Relaxed structures: MgRuSn4

In MgRuSn4, every Mg atom was replaced by Li or In. Each began in the structure of MgRuSn4, and the atoms and the lattice relaxed within its symmetry.

LiRuSn4 (I4/mcm), relaxed in PBE:
{"group": "I4/mcm", "cell": {"a": 6.714, "c": 11.294}, "sites": [["Li", "4c", 0, 0, 0], ["Ru", "4a", 0, 0, 0.25], ["Sn", "16l", 0.1598, 0.3402, 0.3623]]}
